Relaxed structures: InAlN2

In strained InAlN2, one In atom in 8 was replaced by Ge or Cd. All runs used one cell of 32 atoms, in which the atoms and the lattice normal to the strained plane relaxed.

InAlN2 (Pmc21), under +0.8% of biaxial strain in the (001) plane (on the ordered crystal's own axes), relaxed in PBE (VASP):
{"group": "Pmc2_1", "cell": {"a": 3.348, "b": 5.863, "c": 5.399}, "sites": [["Al", "2a", 0, 0.3399, 0.9986], ["In", "2b", 0.5, 0.1757, 0.5015], ["N", "2a", 0, 0.3659, 0.6473], ["N", "2b", 0.5, 0.1904, 0.0926]]}

Ge substituting for In in InAlN2 (Pmc21), under +0.8% of biaxial strain in the (001) plane (on the ordered crystal's own axes), 1 in 8, relaxed in PBE (VASP):
32
Lattice="0 5.857 5.3633 0 -5.8682 5.3754 6.6966 -0.0056 5.3693" pbc="T T T"
N 0.156 2.008 1.98
N 1.674 -0.896 2.268
Ge 1.674 1.041 2.688
N 0.004 -2.174 4.601
N 1.674 1.137 4.645
N 0.013 3.734 4.578
In 1.674 -1.014 5.324
Al 3.361 2.009 5.33
Al 0.033 -3.902 5.395
In 5.02 -1.033 5.363
N 0.024 2.175 7.226
N 3.324 2.175 7.226
N 3.192 -3.86 7.355
N 1.674 -1.134 7.526
N 4.989 -1.17 7.568
In 1.674 1.017 8.037
In 4.994 1.003 8.042
Al 0.039 -2.021 8.07
Al 3.309 -2.021 8.07
Al 6.675 -1.977 8.083
Al 3.37 3.886 8.077
N 3.336 -2.134 9.953
N 3.344 3.683 9.964
N 1.674 1.103 10.224
N 5.039 -4.743 10.27
N 5.006 1.12 10.264
In 5.025 -1.039 10.732
Al 6.684 2.004 10.7
In 1.674 -1.014 10.755
Al 3.315 1.955 10.758
N 5.056 -1.175 12.937
In 5.051 0.998 13.412

Cd substituting for In in InAlN2 (Pmc21), under +0.8% of biaxial strain in the (001) plane (on the ordered crystal's own axes), 1 in 8, spin-polarized, relaxed in PBE (VASP):
32
Lattice="0 5.8612 5.4193 0 -5.8641 5.4224 6.6966 -0.0014 5.4208" pbc="T T T"
Al 0.001 -1.998 2.716
Cd 1.674 0.99 2.739
N 0 -2.137 4.613
N 1.674 1.119 5.024
Al 0.008 -3.865 5.402
In 1.674 -1.025 5.412
In 5.02 -1.034 5.419
Al 3.349 1.99 5.436
N 3.374 -3.669 7.291
N 3.387 2.13 7.343
N 1.674 -1.114 7.633
N 5.024 -1.115 7.628
N 1.674 4.654 7.603
Al 0.009 -1.977 8.149
Al 3.34 -1.977 8.149
In 1.674 1.028 8.098
In 5.066 1.016 8.135
Al 3.348 3.863 8.136
N 3.351 -2.148 10.045
N 3.348 3.724 10.032
N 6.694 3.715 10.043
N 5.023 -4.75 10.337
N 1.674 1.116 10.313
N 5.022 1.112 10.335
In 1.674 -1.028 10.848
In 5.025 -1.035 10.839
Al 3.341 1.997 10.822
Al 6.696 1.989 10.857
N 6.671 -3.67 12.712
N 6.658 2.129 12.764
N 5.021 -1.117 13.048
In 4.979 1.014 13.556
